Pb8S2Se5Te (Pm)

This crystal was derived from Ge8S2Se5Te (Pm; itself made from GeSe by substitution) by replacing Ge by Pb.

We optimised the atoms and lattice with plane-wave rev-vdW-DF2 in VASP, keeping the symmetry. We then ran the hybrid HSE06@PBE (GPAW), r2SCAN (VASP) and LDA (GPAW) on the result.

Computing times, on virtual CPUs of a shared server
Method | k-points | One run
rev-vdW-DF2 (VASP) | 3×7×3 | not given
LDA (GPAW) | 3×7×3 | 4 min on 6 CPUs
r2SCAN (VASP) | 3×7×3 | not given
HSE06@PBE (GPAW) | 2×4×2 | 6.9 min on 8 CPUs
One run is the wall time to compute the 16-atom cell from scratch, at fixed geometry with those k-points, plus any analysis of its bands, orbitals and charges, which differs between methods.

An atom moved by 1.2 Å as the cell relaxed, so its bonds may not be those that it was built with. Spin-orbit coupling is left out of the properties listed below, though the crystal holds Pb and Te. The formation energy's elemental references include the S8 molecule.

The crystal is monoclinic (Pm). Its primitive cell in POSCAR format:
Pb8S2Se5Te
1.0
8.7182 0 0.0303
0 4.3611 0
-0.0471 0 12.316
S Pb Se Te
2 8 5 1
Direct
0.1244 0.5 0.8766
0.8744 0 0.1231
0.1172 0.5 0.1153
0.3683 0 0.8756
0.3872 0 0.3742
0.1243 0.5 0.636
0.6312 0.5 0.1226
0.8801 0 0.8777
0.8645 0 0.3683
0.6259 0.5 0.6264
0.3751 0 0.1242
0.875 0 0.6266
0.6261 0.5 0.3748
0.6253 0.5 0.8758
0.3755 0 0.6269
0.1255 0.5 0.3758

Property | Method and value
Band gap (eV) | rev-vdW-DF2 gives 0.24, HSE06@PBE gives 0.56, r2SCAN gives 0.52, LDA gives 0.12
Formation energy (eV/atom) | rev-vdW-DF2 gives −0.559
Volume per atom (Å³) | rev-vdW-DF2 gives 29.27

The rev-vdW-DF2 gap is so narrow that the bands may be crossed or inverted.